Relaxed structures from a DFT study of P on Se's site in MoSe2 (P63/mmc)

They can include metastable forms and reference structures, such as a clean host or a free molecule. Learned potentials proposed many of the starting structures, and made any amorphous part.

A periodic cell (Mo18PSe35, charge -1), relaxed in r2SCAN+rVV10:
54
Lattice="9.916 0 0 4.958 8.5875 0 0 0 13.0926" pbc="T T T"
Se 1.655 0.954 1.618
Se 4.961 0.954 1.618
Se 8.267 0.954 1.618
Se 3.307 3.815 1.618
Se 6.615 3.814 1.617
Se 9.919 3.814 1.618
Se 4.96 6.679 1.617
Se 8.266 6.677 1.617
Se 11.573 6.678 1.618
Mo 3.303 1.901 3.277
Mo 6.61 1.901 3.277
Mo 9.914 1.902 3.279
Mo 4.956 4.765 3.274
Mo 8.263 4.764 3.277
Mo 11.566 4.764 3.277
Mo 6.609 7.628 3.276
Mo 9.915 7.627 3.275
Mo 13.219 7.629 3.277
Se 1.653 0.953 4.941
Se 4.961 0.95 4.936
Se 8.269 0.954 4.942
Se 3.309 3.814 4.934
Se 6.614 3.815 4.934
Se 9.919 3.81 4.941
Se 4.961 6.677 4.934
Se 8.267 6.678 4.934
Se 11.571 6.678 4.936
Se 6.63 1.904 8.149
Se 4.956 4.767 8.143
Se 13.231 7.649 8.149
Se 3.284 1.903 8.151
P 9.915 1.903 8.246
Se 8.274 4.748 8.156
Se 11.556 4.749 8.151
Se 6.599 7.649 8.156
Se 9.915 7.63 8.152
Mo 1.629 0.972 9.817
Mo 4.965 0.956 9.806
Mo 8.297 0.972 9.814
Mo 3.314 3.82 9.802
Mo 6.608 3.819 9.803
Mo 9.921 3.784 9.817
Mo 4.961 6.673 9.804
Mo 8.267 6.68 9.806
Mo 11.575 6.682 9.805
Se 3.308 1.909 11.458
Se 6.61 1.909 11.46
Se 9.915 1.903 11.5
Se 4.955 4.765 11.463
Se 8.256 4.761 11.459
Se 11.574 4.766 11.458
Se 6.603 7.625 11.46
Se 9.916 7.629 11.458
Se 13.225 7.627 11.46

A periodic cell (Mo18PSe35, charge +1), relaxed in r2SCAN+rVV10:
54
Lattice="9.916 0 0 4.958 8.5875 0 0 0 13.0926" pbc="T T T"
Se 1.658 0.951 1.676
Se 4.96 0.953 1.682
Se 8.262 0.95 1.677
Se 3.306 3.814 1.684
Se 6.612 3.814 1.683
Se 9.918 3.819 1.676
Se 4.959 6.676 1.683
Se 8.265 6.678 1.683
Se 11.57 6.677 1.683
Mo 3.3 1.901 3.346
Mo 6.611 1.902 3.346
Mo 9.913 1.905 3.332
Mo 4.954 4.764 3.348
Mo 8.263 4.763 3.345
Mo 11.563 4.765 3.346
Mo 6.606 7.632 3.345
Mo 9.913 7.63 3.345
Mo 13.218 7.632 3.346
Se 1.642 0.963 4.995
Se 4.96 0.958 4.993
Se 8.279 0.963 4.996
Se 3.304 3.816 4.993
Se 6.615 3.815 4.993
Se 9.917 3.804 4.996
Se 4.959 6.683 4.992
Se 8.264 6.681 4.99
Se 11.572 6.68 4.993
Se 3.294 1.905 8.068
Se 6.617 1.905 8.066
Se 4.958 4.768 8.056
Se 8.265 4.758 8.073
Se 11.563 4.758 8.07
Se 6.604 7.636 8.07
Se 9.912 7.628 8.069
Se 13.224 7.636 8.066
P 9.918 1.906 8.252
Mo 1.642 0.964 9.713
Mo 4.964 0.965 9.711
Mo 8.29 0.968 9.707
Mo 3.318 3.823 9.707
Mo 6.606 3.821 9.708
Mo 9.921 3.804 9.715
Mo 4.96 6.672 9.707
Mo 8.266 6.681 9.714
Mo 11.581 6.68 9.711
Se 3.309 1.914 11.371
Se 6.61 1.915 11.37
Se 9.917 1.908 11.408
Se 4.957 4.769 11.376
Se 8.253 4.768 11.373
Se 11.579 4.769 11.371
Se 6.603 7.624 11.373
Se 9.916 7.631 11.368
Se 13.23 7.627 11.371

A periodic cell (Mo18PSe35, atomic moments summing to 0.8 μB), relaxed in r2SCAN+rVV10:
54
Lattice="9.916 0 0 4.958 8.5875 0 0 0 13.0926" pbc="T T T"
Se 1.66 0.949 1.641
Se 4.964 0.95 1.644
Se 8.267 0.948 1.641
Se 3.31 3.811 1.645
Se 6.616 3.811 1.645
Se 9.922 3.814 1.641
Se 4.963 6.674 1.645
Se 8.268 6.674 1.644
Se 11.575 6.674 1.644
Mo 3.304 1.898 3.304
Mo 6.613 1.898 3.304
Mo 9.916 1.9 3.296
Mo 4.958 4.761 3.305
Mo 8.265 4.76 3.303
Mo 11.567 4.761 3.304
Mo 6.61 7.626 3.303
Mo 9.916 7.624 3.303
Mo 13.221 7.626 3.304
Se 1.651 0.955 4.96
Se 4.964 0.951 4.958
Se 8.278 0.956 4.962
Se 3.309 3.812 4.958
Se 6.618 3.812 4.957
Se 9.921 3.805 4.961
Se 4.963 6.677 4.957
Se 8.269 6.675 4.956
Se 11.574 6.676 4.958
Se 3.282 1.895 8.132
Se 6.611 1.897 8.13
Se 8.258 4.747 8.135
Se 11.551 4.746 8.133
Se 4.949 4.759 8.121
Se 6.594 7.629 8.134
Se 9.905 7.62 8.133
Se 13.217 7.628 8.13
P 9.906 1.895 8.289
Mo 1.631 0.955 9.788
Mo 4.956 0.952 9.783
Mo 8.283 0.96 9.781
Mo 3.308 3.812 9.776
Mo 6.599 3.813 9.779
Mo 9.911 3.79 9.789
Mo 4.952 6.663 9.778
Mo 8.258 6.672 9.784
Mo 11.569 6.671 9.783
Se 3.3 1.903 11.436
Se 6.601 1.904 11.436
Se 4.947 4.757 11.441
Se 8.244 4.756 11.439
Se 11.569 4.758 11.436
Se 6.594 7.614 11.439
Se 9.907 7.62 11.435
Se 13.22 7.617 11.436
Se 9.908 1.895 11.473

A periodic cell (Mo38PSe75, charge +1), relaxed in r2SCAN+rVV10:
114
Lattice="-11.5687 -8.5875 0 -13.2214 5.725 0 -6.6107 0 -13.0926" pbc="T T T"
Se -16.527 -7.631 -11.528
Se -24.788 -4.767 -11.533
Se -21.48 -4.77 -11.527
Se -18.18 -4.769 -11.527
Se -14.877 -4.771 -11.529
Se -26.445 -1.906 -11.531
Se -23.136 -1.908 -11.534
Se -19.831 -1.909 -11.529
Se -16.529 -1.909 -11.531
Se -13.221 -1.906 -11.536
Se -9.913 -1.903 -11.533
Se -24.791 0.956 -11.536
Se -21.484 0.956 -11.534
Se -18.18 0.956 -11.532
Se -14.874 0.957 -11.535
Se -11.563 0.958 -11.532
Se -8.262 0.957 -11.528
Se -19.832 3.823 -11.528
Se -16.528 3.822 -11.53
Mo -18.18 -6.678 -9.866
Mo -14.877 -6.679 -9.866
Mo -26.442 -3.816 -9.871
Mo -23.137 -3.816 -9.87
Mo -19.83 -3.816 -9.863
Mo -16.529 -3.817 -9.865
Mo -13.223 -3.815 -9.874
Mo -24.791 -0.953 -9.874
Mo -21.486 -0.953 -9.872
Mo -18.181 -0.952 -9.87
Mo -14.875 -0.953 -9.875
Mo -11.57 -0.953 -9.874
Mo -8.264 -0.949 -9.865
Mo -23.139 1.911 -9.875
Mo -19.834 1.911 -9.87
Mo -16.527 1.91 -9.873
Mo -13.221 1.909 -9.875
Mo -9.913 1.909 -9.864
Mo -18.18 4.775 -9.864
Se -16.533 -7.628 -8.206
Se -21.486 -4.77 -8.212
Se -18.179 -4.777 -8.205
Se -14.873 -4.769 -8.214
Se -11.571 -4.77 -8.22
Se -26.442 -1.908 -8.216
Se -23.139 -1.907 -8.218
Se -19.834 -1.905 -8.214
Se -16.527 -1.906 -8.216
Se -13.224 -1.907 -8.219
Se -9.92 -1.908 -8.217
Se -21.489 0.956 -8.218
Se -18.18 0.957 -8.217
Se -14.875 0.955 -8.219
Se -11.572 0.953 -8.216
Se -8.257 0.959 -8.205
Se -19.834 3.818 -8.213
Se -16.526 3.817 -8.215
Se -13.223 3.815 -8.217
Se -14.881 -6.671 -5.03
Se -11.569 -6.67 -5.03
Se -23.151 -3.808 -5.033
Se -19.83 -3.826 -5.029
Se -16.524 -3.824 -5.029
Se -13.207 -3.805 -5.033
Se -9.91 -3.813 -5.03
Se -21.486 -0.956 -5.029
Se -18.174 -0.965 -5.03
Se -14.866 -0.954 -5.028
Se -11.56 -0.947 -5.028
Se -8.254 -0.946 -5.028
Se -4.964 -0.948 -5.029
Se -19.828 1.894 -5.033
Se -16.525 1.904 -5.028
Se -13.222 1.914 -5.029
Se -9.907 1.913 -5.028
Se -14.882 4.778 -5.03
P -18.179 -6.678 -4.858
Mo -13.225 -7.624 -3.377
Mo -21.498 -4.762 -3.383
Mo -18.178 -4.793 -3.38
Mo -14.859 -4.761 -3.381
Mo -11.564 -4.764 -3.374
Mo -8.261 -4.772 -3.375
Mo -23.141 -1.905 -3.376
Mo -19.834 -1.914 -3.378
Mo -16.519 -1.914 -3.375
Mo -13.212 -1.903 -3.372
Mo -9.909 -1.907 -3.374
Mo -6.609 -1.922 -3.382
Mo -18.177 0.942 -3.376
Mo -14.871 0.954 -3.373
Mo -11.568 0.962 -3.375
Mo -8.245 0.965 -3.377
Mo -4.977 0.966 -3.38
Mo -16.532 3.815 -3.377
Mo -13.231 3.824 -3.376
Se -14.876 -6.667 -1.72
Se -11.572 -6.674 -1.717
Se -23.146 -3.813 -1.717
Se -19.842 -3.822 -1.721
Se -16.517 -3.823 -1.719
Se -13.215 -3.811 -1.713
Se -9.91 -3.815 -1.715
Se -6.608 -3.824 -1.716
Se -21.485 -0.958 -1.719
Se -18.178 -0.965 -1.717
Se -14.87 -0.955 -1.715
Se -8.253 -0.96 -1.719
Se -4.966 -0.96 -1.721
Se -11.56 -0.947 -1.715
Se -16.529 1.906 -1.718
Se -13.222 1.915 -1.716
Se -9.918 1.92 -1.719
Se -6.611 1.908 -1.685
Se -14.883 4.777 -1.719

A periodic cell (Mo38PSe75, atomic moments summing to 0.8 μB), relaxed in r2SCAN+rVV10:
114
Lattice="-11.5687 -8.5875 0 -13.2214 5.725 0 -6.6107 0 -13.0926" pbc="T T T"
Se -16.525 -7.632 -11.48
Se -24.788 -4.768 -11.481
Se -21.482 -4.77 -11.478
Se -18.178 -4.769 -11.48
Se -14.874 -4.77 -11.479
Se -26.443 -1.906 -11.48
Se -23.136 -1.907 -11.482
Se -19.831 -1.908 -11.48
Se -16.526 -1.908 -11.48
Se -13.22 -1.906 -11.482
Se -9.913 -1.905 -11.48
Se -24.789 0.956 -11.482
Se -21.483 0.956 -11.481
Se -18.178 0.956 -11.481
Se -14.873 0.956 -11.481
Se -11.565 0.957 -11.479
Se -8.262 0.956 -11.48
Se -19.831 3.82 -11.478
Se -16.526 3.82 -11.48
Mo -18.178 -6.677 -9.818
Mo -14.874 -6.678 -9.816
Mo -26.441 -3.815 -9.819
Mo -23.135 -3.815 -9.819
Mo -19.828 -3.816 -9.815
Mo -16.527 -3.816 -9.816
Mo -13.22 -3.814 -9.82
Mo -24.789 -0.952 -9.821
Mo -21.483 -0.952 -9.82
Mo -18.178 -0.951 -9.819
Mo -14.873 -0.952 -9.82
Mo -11.567 -0.952 -9.82
Mo -8.261 -0.949 -9.816
Mo -23.136 1.912 -9.821
Mo -19.831 1.911 -9.819
Mo -16.525 1.911 -9.82
Mo -13.219 1.91 -9.821
Mo -9.912 1.91 -9.815
Mo -18.178 4.776 -9.816
Se -16.531 -7.628 -8.154
Se -21.483 -4.77 -8.159
Se -18.178 -4.777 -8.154
Se -14.873 -4.769 -8.16
Se -11.568 -4.769 -8.163
Se -26.442 -1.907 -8.161
Se -23.137 -1.907 -8.162
Se -19.831 -1.907 -8.161
Se -16.526 -1.907 -8.161
Se -13.221 -1.907 -8.162
Se -9.916 -1.906 -8.161
Se -21.485 0.956 -8.162
Se -18.178 0.957 -8.162
Se -14.873 0.956 -8.162
Se -11.568 0.955 -8.161
Se -8.255 0.96 -8.153
Se -19.831 3.819 -8.16
Se -16.526 3.819 -8.161
Se -13.22 3.817 -8.162
Se -14.897 -6.679 -4.977
Se -11.582 -6.678 -4.978
Se -23.157 -3.816 -4.98
Se -19.838 -3.835 -4.977
Se -16.539 -3.834 -4.977
Se -13.222 -3.814 -4.98
Se -9.92 -3.82 -4.979
Se -21.496 -0.964 -4.978
Se -18.187 -0.97 -4.977
Se -14.879 -0.96 -4.977
Se -11.569 -0.953 -4.977
Se -8.263 -0.95 -4.977
Se -4.976 -0.951 -4.977
Se -19.839 1.892 -4.98
Se -16.538 1.901 -4.977
Se -13.231 1.908 -4.977
Se -9.914 1.908 -4.976
Se -14.893 4.772 -4.977
P -18.191 -6.685 -4.814
Mo -13.236 -7.632 -3.321
Mo -21.507 -4.769 -3.325
Mo -18.19 -4.797 -3.319
Mo -14.873 -4.769 -3.325
Mo -11.575 -4.772 -3.32
Mo -8.272 -4.78 -3.321
Mo -23.152 -1.912 -3.321
Mo -19.845 -1.919 -3.321
Mo -16.531 -1.918 -3.32
Mo -13.224 -1.909 -3.32
Mo -9.92 -1.914 -3.32
Mo -6.62 -1.927 -3.326
Mo -18.189 0.939 -3.321
Mo -14.883 0.949 -3.32
Mo -11.579 0.955 -3.32
Mo -8.254 0.959 -3.32
Mo -4.987 0.959 -3.32
Mo -16.543 3.809 -3.321
Mo -13.24 3.817 -3.321
Se -14.886 -6.674 -1.663
Se -11.581 -6.679 -1.661
Se -23.155 -3.818 -1.66
Se -19.85 -3.827 -1.662
Se -16.528 -3.826 -1.662
Se -13.225 -3.816 -1.66
Se -9.92 -3.821 -1.66
Se -6.618 -3.829 -1.66
Se -21.496 -0.963 -1.662
Se -18.188 -0.968 -1.662
Se -14.879 -0.959 -1.661
Se -11.57 -0.953 -1.662
Se -8.264 -0.963 -1.663
Se -4.976 -0.964 -1.662
Se -16.539 1.901 -1.662
Se -13.232 1.909 -1.661
Se -9.926 1.913 -1.663
Se -14.893 4.771 -1.662
Se -6.621 1.903 -1.628

A periodic cell (Mo38PSe75, charge -1), relaxed in r2SCAN+rVV10:
114
Lattice="-11.5687 -8.5875 0 -13.2214 5.725 0 -6.6107 0 -13.0926" pbc="T T T"
Se -16.529 -7.634 -11.475
Se -24.79 -4.772 -11.476
Se -21.484 -4.773 -11.475
Se -18.18 -4.773 -11.475
Se -14.876 -4.772 -11.475
Se -26.445 -1.909 -11.476
Se -23.138 -1.91 -11.477
Se -19.832 -1.911 -11.476
Se -16.528 -1.911 -11.476
Se -13.222 -1.909 -11.476
Se -9.916 -1.908 -11.475
Se -24.791 0.954 -11.477
Se -21.485 0.953 -11.477
Se -18.18 0.954 -11.477
Se -14.875 0.953 -11.475
Se -11.567 0.953 -11.475
Se -8.263 0.954 -11.475
Se -19.833 3.818 -11.475
Se -16.528 3.817 -11.476
Mo -18.179 -6.68 -9.811
Mo -14.876 -6.68 -9.814
Mo -26.443 -3.817 -9.815
Mo -23.137 -3.817 -9.816
Mo -19.83 -3.818 -9.813
Mo -16.529 -3.818 -9.814
Mo -13.222 -3.817 -9.816
Mo -24.79 -0.955 -9.816
Mo -21.484 -0.955 -9.816
Mo -18.18 -0.954 -9.816
Mo -14.875 -0.955 -9.815
Mo -11.569 -0.955 -9.815
Mo -8.263 -0.952 -9.813
Mo -23.137 1.909 -9.816
Mo -19.832 1.909 -9.816
Mo -16.527 1.909 -9.815
Mo -13.221 1.908 -9.815
Mo -9.914 1.907 -9.813
Mo -18.18 4.773 -9.814
Se -21.484 -4.772 -8.153
Se -14.875 -4.772 -8.154
Se -11.569 -4.772 -8.155
Se -26.444 -1.909 -8.154
Se -23.138 -1.909 -8.155
Se -19.832 -1.91 -8.154
Se -16.528 -1.91 -8.154
Se -13.222 -1.91 -8.155
Se -9.916 -1.909 -8.154
Se -21.485 0.953 -8.155
Se -18.18 0.954 -8.155
Se -14.874 0.953 -8.155
Se -11.568 0.953 -8.154
Se -19.832 3.817 -8.154
Se -16.527 3.817 -8.154
Se -13.221 3.816 -8.155
Se -16.53 -7.632 -8.147
Se -18.18 -4.775 -8.147
Se -8.26 0.955 -8.146
Se -14.903 -6.677 -4.941
Se -11.577 -6.675 -4.947
Se -23.142 -3.816 -4.946
Se -19.82 -3.842 -4.941
Se -16.54 -3.84 -4.94
Se -13.22 -3.813 -4.947
Se -9.909 -3.811 -4.947
Se -21.485 -0.963 -4.947
Se -18.18 -0.966 -4.944
Se -14.874 -0.959 -4.947
Se -11.559 -0.947 -4.944
Se -8.248 -0.93 -4.941
Se -4.973 -0.931 -4.941
Se -19.831 1.906 -4.947
Se -16.532 1.911 -4.946
Se -13.218 1.912 -4.946
Se -9.89 1.91 -4.94
Se -14.886 4.777 -4.944
P -18.181 -6.679 -4.837
Mo -13.228 -7.629 -3.285
Mo -21.493 -4.767 -3.285
Mo -18.18 -4.804 -3.271
Mo -14.868 -4.766 -3.285
Mo -11.565 -4.766 -3.289
Mo -8.262 -4.777 -3.289
Mo -23.144 -1.907 -3.289
Mo -19.833 -1.915 -3.285
Mo -16.525 -1.913 -3.285
Mo -13.215 -1.905 -3.288
Mo -9.911 -1.905 -3.285
Mo -6.611 -1.916 -3.285
Mo -18.181 0.947 -3.288
Mo -14.875 0.954 -3.289
Mo -11.566 0.958 -3.285
Mo -8.234 0.971 -3.272
Mo -4.988 0.971 -3.272
Mo -16.533 3.817 -3.285
Mo -13.229 3.821 -3.288
Se -14.877 -6.669 -1.624
Se -11.573 -6.674 -1.629
Se -23.145 -3.813 -1.627
Se -19.839 -3.822 -1.624
Se -16.52 -3.82 -1.624
Se -13.215 -3.811 -1.627
Se -9.91 -3.815 -1.629
Se -6.61 -3.824 -1.627
Se -21.487 -0.959 -1.629
Se -18.179 -0.962 -1.629
Se -14.871 -0.954 -1.629
Se -8.256 -0.956 -1.624
Se -4.966 -0.957 -1.624
Se -11.561 -0.949 -1.628
Se -16.53 1.907 -1.63
Se -13.223 1.912 -1.63
Se -9.916 1.917 -1.624
Se -6.611 1.909 -1.582
Se -14.882 4.776 -1.629

A periodic cell (Mo18PSe35, charge +1), relaxed in HSE06:
54
Lattice="9.916 0 0 4.958 8.5875 0 0 0 13.0926" pbc="T T T"
Se 1.656 0.95 1.698
Se 8.261 0.949 1.698
Se 4.959 0.952 1.704
Se 3.305 3.813 1.705
Se 6.61 3.813 1.705
Se 9.916 3.818 1.697
Se 4.957 6.675 1.705
Se 8.264 6.676 1.704
Se 11.569 6.676 1.704
Mo 3.3 1.902 3.346
Mo 6.611 1.902 3.346
Mo 9.914 1.905 3.332
Mo 4.955 4.764 3.348
Mo 8.263 4.764 3.345
Mo 11.563 4.765 3.346
Mo 6.606 7.632 3.345
Mo 9.914 7.63 3.345
Mo 13.218 7.632 3.346
Se 1.641 0.962 4.973
Se 4.959 0.957 4.971
Se 8.278 0.962 4.975
Se 3.303 3.815 4.971
Se 6.614 3.814 4.971
Se 9.916 3.803 4.974
Se 4.958 6.682 4.97
Se 8.263 6.68 4.968
Se 11.571 6.679 4.971
Se 3.295 1.906 8.09
Se 6.618 1.905 8.088
Se 4.959 4.769 8.078
Se 8.266 4.759 8.095
Se 11.564 4.759 8.091
Se 6.605 7.636 8.091
Se 9.914 7.629 8.091
Se 13.225 7.637 8.088
P 9.919 1.907 8.273
Mo 1.642 0.964 9.713
Mo 4.964 0.965 9.711
Mo 8.29 0.968 9.707
Mo 3.318 3.822 9.707
Mo 6.606 3.82 9.708
Mo 9.921 3.804 9.715
Mo 4.96 6.672 9.707
Mo 8.266 6.681 9.714
Mo 11.581 6.68 9.711
Se 3.311 1.915 11.349
Se 6.611 1.916 11.349
Se 11.58 4.77 11.35
Se 9.917 7.633 11.347
Se 13.231 7.628 11.349
Se 9.919 1.909 11.386
Se 4.959 4.77 11.354
Se 8.254 4.769 11.352
Se 6.604 7.625 11.352

A periodic cell (Mo18PSe35, net moment 1 μB), relaxed in HSE06:
54
Lattice="9.916 0 0 4.958 8.5875 0 0 0 13.0926" pbc="T T T"
Se 1.659 0.948 1.663
Se 4.963 0.949 1.666
Se 8.266 0.947 1.663
Se 3.309 3.81 1.667
Se 6.615 3.81 1.666
Se 9.921 3.813 1.662
Se 4.962 6.673 1.667
Se 8.267 6.673 1.666
Se 11.573 6.673 1.666
Mo 3.304 1.898 3.304
Mo 6.613 1.898 3.304
Mo 9.916 1.9 3.296
Mo 4.958 4.761 3.305
Mo 8.265 4.76 3.303
Mo 11.567 4.761 3.304
Mo 6.61 7.626 3.303
Mo 9.916 7.624 3.303
Mo 13.221 7.627 3.304
Se 4.963 0.95 4.936
Se 1.649 0.954 4.939
Se 8.276 0.955 4.94
Se 3.308 3.811 4.936
Se 6.617 3.811 4.936
Se 9.92 3.804 4.939
Se 4.962 6.676 4.936
Se 8.267 6.674 4.935
Se 11.573 6.675 4.936
Se 4.95 4.76 8.142
Se 3.283 1.896 8.153
Se 6.613 1.898 8.151
Se 8.259 4.748 8.157
Se 11.553 4.747 8.155
Se 6.595 7.63 8.156
Se 9.906 7.621 8.155
Se 13.218 7.629 8.151
P 9.907 1.896 8.31
Mo 1.631 0.955 9.788
Mo 4.956 0.952 9.783
Mo 8.283 0.96 9.781
Mo 3.308 3.812 9.776
Mo 6.598 3.812 9.779
Mo 9.911 3.789 9.789
Mo 4.952 6.663 9.778
Mo 8.258 6.672 9.784
Mo 11.569 6.671 9.783
Se 3.301 1.903 11.414
Se 6.602 1.905 11.415
Se 4.949 4.758 11.419
Se 8.245 4.757 11.418
Se 11.57 4.758 11.415
Se 6.595 7.615 11.417
Se 9.908 7.622 11.414
Se 13.221 7.618 11.415
Se 9.909 1.896 11.452

A periodic cell (Mo18PSe35, charge -1), relaxed in HSE06:
54
Lattice="9.916 0 0 4.958 8.5875 0 0 0 13.0926" pbc="T T T"
Se 1.653 0.953 1.639
Se 4.96 0.953 1.639
Se 8.266 0.953 1.64
Se 3.305 3.814 1.639
Se 6.614 3.813 1.639
Se 9.918 3.813 1.64
Se 4.959 6.678 1.639
Se 8.265 6.676 1.639
Se 11.571 6.676 1.639
Mo 3.303 1.901 3.277
Mo 6.61 1.901 3.277
Mo 9.914 1.902 3.279
Mo 4.956 4.765 3.274
Mo 8.263 4.764 3.277
Mo 11.566 4.764 3.277
Mo 6.609 7.629 3.276
Mo 9.915 7.627 3.275
Mo 13.219 7.629 3.277
Se 4.96 0.949 4.914
Se 1.652 0.952 4.919
Se 8.268 0.953 4.921
Se 3.308 3.813 4.913
Se 6.612 3.814 4.913
Se 9.918 3.809 4.919
Se 4.96 6.676 4.913
Se 8.266 6.677 4.913
Se 11.57 6.677 4.914
Se 3.285 1.904 8.172
Se 6.632 1.905 8.17
Se 8.275 4.749 8.178
Se 4.957 4.768 8.165
Se 11.557 4.75 8.173
Se 6.6 7.65 8.178
Se 9.916 7.63 8.174
Se 13.232 7.649 8.171
P 9.916 1.904 8.268
Mo 1.629 0.972 9.817
Mo 4.965 0.956 9.806
Mo 8.297 0.972 9.814
Mo 3.314 3.82 9.802
Mo 6.607 3.819 9.803
Mo 9.921 3.784 9.817
Mo 4.961 6.672 9.804
Mo 8.267 6.679 9.806
Mo 11.575 6.681 9.805
Se 3.309 1.91 11.437
Se 6.611 1.91 11.438
Se 4.956 4.766 11.441
Se 8.257 4.762 11.437
Se 11.575 4.767 11.436
Se 6.604 7.626 11.438
Se 9.918 7.63 11.436
Se 13.227 7.628 11.438
Se 9.917 1.905 11.478

A periodic cell (Mo18PSe35, charge +1), relaxed in DD-RSH-CAM:
54
Lattice="9.916 0 0 4.958 8.5875 0 0 0 13.0926" pbc="T T T"
Se 1.657 0.95 1.697
Se 8.261 0.95 1.697
Se 4.959 0.952 1.703
Se 3.305 3.813 1.704
Se 6.611 3.813 1.704
Se 9.916 3.818 1.697
Se 4.958 6.675 1.704
Se 8.264 6.677 1.703
Se 11.569 6.676 1.704
Mo 3.3 1.901 3.346
Mo 6.611 1.902 3.346
Mo 9.913 1.905 3.332
Mo 4.954 4.764 3.348
Mo 8.263 4.763 3.345
Mo 11.563 4.765 3.346
Mo 6.606 7.632 3.345
Mo 9.913 7.63 3.345
Mo 13.218 7.632 3.346
Se 1.641 0.962 4.974
Se 4.959 0.957 4.972
Se 8.278 0.963 4.975
Se 3.303 3.815 4.972
Se 6.614 3.814 4.972
Se 9.916 3.803 4.975
Se 4.958 6.682 4.971
Se 8.263 6.68 4.969
Se 11.571 6.679 4.972
Se 3.295 1.905 8.089
Se 6.618 1.905 8.087
Se 4.959 4.769 8.077
Se 8.266 4.759 8.094
Se 11.564 4.759 8.09
Se 6.605 7.636 8.091
Se 9.914 7.629 8.09
Se 13.225 7.636 8.087
P 9.919 1.907 8.273
Mo 1.642 0.964 9.713
Mo 4.964 0.965 9.711
Mo 8.29 0.968 9.707
Mo 3.318 3.822 9.707
Mo 6.606 3.82 9.708
Mo 9.921 3.804 9.715
Mo 4.961 6.672 9.707
Mo 8.266 6.681 9.714
Mo 11.581 6.68 9.711
Se 6.611 1.916 11.35
Se 9.917 7.633 11.348
Se 13.231 7.628 11.35
Se 3.311 1.915 11.35
Se 9.918 1.909 11.387
Se 4.958 4.77 11.355
Se 8.254 4.769 11.353
Se 11.58 4.77 11.351
Se 6.604 7.625 11.352

A periodic cell (Mo18PSe35, net moment 1 μB), relaxed in DD-RSH-CAM:
54
Lattice="9.916 0 0 4.958 8.5875 0 0 0 13.0926" pbc="T T T"
Se 1.659 0.948 1.662
Se 4.963 0.949 1.665
Se 8.266 0.947 1.662
Se 3.309 3.811 1.666
Se 6.615 3.81 1.665
Se 9.921 3.813 1.661
Se 4.962 6.673 1.666
Se 8.267 6.673 1.665
Se 11.574 6.673 1.665
Mo 3.304 1.898 3.304
Mo 6.613 1.898 3.304
Mo 9.916 1.9 3.296
Mo 4.958 4.761 3.305
Mo 8.265 4.76 3.303
Mo 11.567 4.761 3.304
Mo 6.61 7.626 3.303
Mo 9.916 7.624 3.303
Mo 13.221 7.626 3.304
Se 4.963 0.95 4.937
Se 1.649 0.955 4.94
Se 8.277 0.955 4.941
Se 3.308 3.811 4.937
Se 6.617 3.811 4.937
Se 9.92 3.804 4.94
Se 4.962 6.676 4.937
Se 8.268 6.675 4.936
Se 11.573 6.675 4.937
Se 4.95 4.76 8.142
Se 3.283 1.896 8.153
Se 6.612 1.897 8.15
Se 8.259 4.748 8.156
Se 11.553 4.747 8.154
Se 6.595 7.63 8.155
Se 9.906 7.62 8.154
Se 13.218 7.629 8.15
P 9.907 1.896 8.309
Mo 1.631 0.955 9.788
Mo 4.956 0.952 9.783
Mo 8.283 0.96 9.781
Mo 3.308 3.812 9.776
Mo 6.599 3.813 9.779
Mo 9.911 3.789 9.789
Mo 4.952 6.663 9.778
Mo 8.258 6.672 9.784
Mo 11.569 6.671 9.783
Se 3.301 1.903 11.415
Se 6.602 1.905 11.416
Se 4.949 4.758 11.42
Se 8.245 4.757 11.419
Se 11.57 4.758 11.416
Se 6.595 7.614 11.418
Se 9.908 7.621 11.415
Se 13.221 7.618 11.415
Se 9.909 1.896 11.453

A periodic cell (Mo18PSe35, charge -1), relaxed in DD-RSH-CAM:
54
Lattice="9.916 0 0 4.958 8.5875 0 0 0 13.0926" pbc="T T T"
Se 1.654 0.953 1.638
Se 4.96 0.953 1.639
Se 8.266 0.953 1.639
Se 3.305 3.814 1.639
Se 6.614 3.814 1.638
Se 9.918 3.814 1.639
Se 4.959 6.678 1.638
Se 8.265 6.676 1.638
Se 11.572 6.677 1.639
Mo 3.303 1.901 3.277
Mo 6.61 1.901 3.277
Mo 9.914 1.902 3.279
Mo 4.956 4.765 3.274
Mo 8.263 4.764 3.277
Mo 11.566 4.764 3.277
Mo 6.609 7.628 3.276
Mo 9.915 7.627 3.275
Mo 13.219 7.629 3.277
Se 4.96 0.95 4.915
Se 1.652 0.952 4.92
Se 8.268 0.953 4.921
Se 3.308 3.813 4.914
Se 6.612 3.814 4.914
Se 9.918 3.81 4.92
Se 4.96 6.676 4.913
Se 8.266 6.677 4.914
Se 11.57 6.677 4.915
Se 3.285 1.903 8.172
Se 6.631 1.905 8.169
Se 8.275 4.749 8.177
Se 4.957 4.767 8.164
Se 11.557 4.75 8.172
Se 6.6 7.65 8.177
Se 9.916 7.63 8.173
Se 13.232 7.649 8.17
P 9.916 1.904 8.267
Mo 1.629 0.972 9.817
Mo 4.965 0.956 9.806
Mo 8.297 0.972 9.814
Mo 3.314 3.82 9.802
Mo 6.608 3.819 9.803
Mo 9.921 3.784 9.817
Mo 4.961 6.672 9.804
Mo 8.267 6.68 9.806
Mo 11.575 6.681 9.805
Se 3.309 1.91 11.438
Se 6.611 1.91 11.439
Se 4.956 4.766 11.442
Se 8.257 4.762 11.438
Se 11.575 4.767 11.437
Se 6.604 7.625 11.439
Se 9.918 7.63 11.437
Se 13.227 7.628 11.439
Se 9.916 1.905 11.479
